Relaxed structures: Li6Nb2O7

The amount of P in Li6Nb2O7 was varied, by putting it in place of one O atom (site 3 of 4) in cells of 60, 30 and 15 atoms. In each cell the atoms and the lattice relaxed.

Li6Nb2O7 (P-1), relaxed in PBEsol:
{"group": "P-1", "cell": {"a": 5.136, "b": 5.235, "c": 5.914, "alpha": 85.6, "beta": 70.46, "gamma": 76.85}, "sites": [["Li", "2i", 0.252, 0.5801, 0.4508], ["Li", "2i", 0.2581, 0.117, 0.1552], ["Li", "2i", 0.3102, 0.1356, 0.6892], ["Nb", "2i", 0.2723, 0.6288, 0.9393], ["O", "1a", 0, 0, 0], ["O", "2i", 0.0015, 0.4852, 0.2299], ["O", "2i", 0.4702, 0.7555, 0.1454], ["O", "2i", 0.4868, 0.7525, 0.6385]]}

P substituting for O (site 3 of 4) in Li6Nb2O7 (P-1), 3.57% P, relaxed in r2SCAN:
60
Lattice="3.3327 5.1592 5.8058 -4.3051 -5.2386 5.3489 6.2075 -5.1327 5.8156" pbc="T T T"
O 1.178 -2.479 4.397
O 2.427 2.664 4.534
Li 0.397 -0.591 4.736
O -1.461 -3.83 4.77
O 3.773 -3.875 4.856
Nb 3.029 -1.921 5.358
O 2.206 0 5.712
Nb 0.115 -3.272 5.969
Nb 1.305 1.903 6.003
Nb 5.321 -3.259 6.084
Li -2.511 -4.659 6.259
Li 2.77 -4.601 6.503
O 4.569 -1.318 6.632
Li 3.997 0.632 6.664
P -0.766 -1.165 6.858
O 2.045 -2.794 6.954
O 3.257 2.545 7.066
Li -0.241 -5.988 7.275
Li 5.065 -5.875 7.443
Li 1.367 -0.561 7.543
O -0.598 -4.103 7.564
Li 6.172 -0.684 7.611
O 4.637 -3.93 7.76
O 5.755 1.236 7.79
O 0.916 1.377 7.774
Li -1.93 -2.765 8.013
Li 3.588 -2.377 8.186
Li 2.997 -7.238 8.278
Li 4.906 2.878 8.3
Li 0.997 -3.022 8.554
Li 6.116 -3.064 8.772
Li 2.438 2.149 8.787
O -0.45 -6.48 9.157
O 4.601 -6.443 9.309
Li -0.921 -4.596 9.424
O 0.947 -1.225 9.364
O 5.978 -1.259 9.465
Li 0.243 0.666 9.472
Li 4.209 -4.523 9.57
Li 5.515 0.714 9.697
O 2.038 -7.703 9.902
O 3.377 -2.498 10.085
Li 1.251 -5.805 10.274
O 0.642 -3.882 10.311
Li 2.517 -0.615 10.457
Li 7.768 -0.598 10.491
O 5.93 -3.843 10.59
Nb -0.074 -1.928 10.805
Nb 3.911 -7.034 11.003
O 2.968 -5.18 11.116
Nb 5.188 -1.876 11.08
O 4.346 -0.02 11.369
Nb 2.177 -3.258 11.541
Li 4.57 -4.381 11.998
O 1.472 -1.342 12.122
O 6.777 -1.275 12.286
O 2.818 -8.007 12.495
O 4.075 -2.677 12.59
Li 3.723 -2.97 14.433
O 5.239 -5.199 16.896

P substituting for O (site 3 of 4) in Li6Nb2O7 (P-1), 3.57% P, relaxed in PBEsol:
60
Lattice="3.3067 5.1312 5.7804 -4.2946 -5.2255 5.3525 6.1787 -5.1285 5.8" pbc="T T T"
O 1.169 -2.479 4.389
O 2.411 2.647 4.516
Li 0.379 -0.607 4.736
O -1.464 -3.824 4.764
O 3.748 -3.868 4.852
Nb 3.005 -1.923 5.345
O 2.189 -0.011 5.695
Nb 0.105 -3.268 5.957
Nb 1.293 1.887 5.985
Nb 5.298 -3.264 6.068
Li -2.509 -4.647 6.252
Li 2.743 -4.593 6.485
O 4.545 -1.332 6.605
Li 3.967 0.625 6.635
O 2.026 -2.785 6.938
P -0.764 -1.163 6.855
O 3.227 2.525 7.04
Li -0.234 -5.976 7.257
Li 5.047 -5.872 7.424
Li 1.362 -0.571 7.52
O -0.604 -4.099 7.554
Li 6.156 -0.696 7.578
O 4.612 -3.933 7.745
O 5.726 1.219 7.767
O 0.895 1.356 7.75
Li -1.922 -2.752 7.997
Li 3.57 -2.377 8.161
Li 2.972 -7.229 8.259
Li 4.885 2.862 8.269
Li 0.979 -3.024 8.538
Li 6.088 -3.074 8.753
Li 2.416 2.126 8.767
O -0.472 -6.476 9.14
O 4.575 -6.434 9.287
O 0.916 -1.234 9.34
Li -0.94 -4.597 9.411
O 5.934 -1.272 9.431
Li 0.213 0.648 9.448
Li 4.174 -4.525 9.558
Li 5.459 0.696 9.673
O 2.017 -7.699 9.886
O 3.346 -2.511 10.061
Li 1.237 -5.813 10.267
O 0.625 -3.881 10.298
Li 2.495 -0.64 10.434
Li 7.72 -0.622 10.465
O 5.893 -3.848 10.572
Nb -0.093 -1.936 10.783
Nb 3.885 -7.034 10.981
Nb 5.15 -1.891 11.046
O 2.943 -5.178 11.107
O 4.308 -0.042 11.335
Nb 2.158 -3.27 11.521
Li 4.543 -4.383 11.987
O 1.449 -1.362 12.09
O 6.732 -1.298 12.246
O 2.792 -7.995 12.474
O 4.033 -2.682 12.559
Li 3.675 -2.992 14.404
O 5.195 -5.211 16.863

P substituting for O (site 3 of 4) in Li6Nb2O7 (P-1), 7.14% P, relaxed in r2SCAN:
30
Lattice="-3.1079 -0.1114 5.4423 4.148 -5.1694 0.2161 6.5481 5.2499 0.3687" pbc="T T T"
Nb 3.346 -3.308 0.507
Nb 4.402 2.06 0.611
O 2.479 -1.389 0.973
Li 1.966 0.615 0.976
Li 6.824 0.889 1.001
O 5.131 -2.795 1.528
O 6.463 2.609 1.692
P 7.683 -1.015 1.759
Li 4.175 -0.746 1.986
O 2.799 -3.843 2.242
O 3.726 1.132 2.192
Li 5.71 4.554 2.226
Li 1.534 -2.436 2.542
Li 2.468 2.509 2.708
Li 4.204 -3.058 3.215
Li 5.504 2.184 3.287
O 4.027 -1.279 3.864
Li 2.274 -4.509 4.001
Li 3.44 0.576 4.041
O 5.339 3.999 4.073
O 1.262 -2.603 4.46
O 2.555 2.699 4.607
Li 0.439 -0.671 4.757
Li 5.705 -0.639 4.837
O -0.22 1.316 4.827
O 5.119 1.398 5.094
O -3.05 -0.087 5.425
Nb 3.129 -1.888 5.454
O 2.162 -0.029 5.511
Nb 4.318 3.329 5.498

P substituting for O (site 3 of 4) in Li6Nb2O7 (P-1), 7.14% P, relaxed in PBEsol:
30
Lattice="-3.0953 -0.1085 5.4441 4.1211 -5.1556 0.208 6.491 5.224 0.3538" pbc="T T T"
Nb 3.284 -3.277 0.496
Nb 4.408 2.033 0.597
Li 1.886 0.619 0.931
O 2.468 -1.34 0.991
Li 6.819 0.871 1.011
O 5.093 -2.775 1.529
P 7.659 -1.048 1.726
O 6.399 2.58 1.661
Li 4.137 -0.756 1.986
O 2.733 -3.834 2.225
O 3.766 1.138 2.205
Li 5.703 4.541 2.175
Li 1.514 -2.396 2.543
Li 2.452 2.489 2.685
Li 4.152 -3.057 3.206
Li 5.394 2.15 3.241
O 3.956 -1.286 3.857
Li 2.196 -4.524 3.983
Li 3.434 0.585 4.046
O 5.296 3.977 4.04
O 1.245 -2.575 4.461
O 2.518 2.66 4.582
Li 0.403 -0.663 4.766
O -0.226 1.336 4.839
Li 5.68 -0.647 4.862
O 5.054 1.346 5.051
Nb 3.061 -1.874 5.442
O -3.036 -0.082 5.426
O 2.143 -0.034 5.538
Nb 4.31 3.286 5.484

P substituting for O (site 3 of 4) in Li6Nb2O7 (P-1), 14.3% P, relaxed in r2SCAN:
15
Lattice="5.4758 0.059 0.3768 1.2474 5.2436 -0.0288 2.3791 -0.1995 5.8363" pbc="T T T"
Li 1.654 0.857 0.594
Nb 4.613 2.038 0.667
P 3.616 4.133 1.509
O 6.503 2.521 1.646
Li 5.972 4.465 2.221
O 4.167 1.194 2.332
Li 2.621 2.397 2.726
Li 5.587 2.07 3.299
Li 3.504 0.451 4.012
O 5.574 3.888 4.075
O 2.71 2.501 4.637
Li 7.274 4.527 5.061
O 5.418 1.362 5.23
Nb 4.511 3.272 5.513
O 2.371 -0.155 5.604

P substituting for O (site 3 of 4) in Li6Nb2O7 (P-1), 14.3% P, relaxed in PBEsol:
15
Lattice="5.4442 0.0516 0.3594 1.2342 5.2221 -0.0401 2.3489 -0.2102 5.8118" pbc="T T T"
Li 1.646 0.853 0.583
Nb 4.587 2.029 0.649
P 3.602 4.121 1.503
O 6.465 2.509 1.623
Li 5.956 4.441 2.184
O 4.12 1.178 2.301
Li 2.594 2.386 2.691
Li 5.538 2.047 3.275
Li 3.438 0.42 3.971
O 5.526 3.862 4.041
O 2.683 2.477 4.61
Li 7.208 4.491 5.035
O 5.372 1.345 5.194
Nb 4.469 3.245 5.48
O 2.336 -0.166 5.591
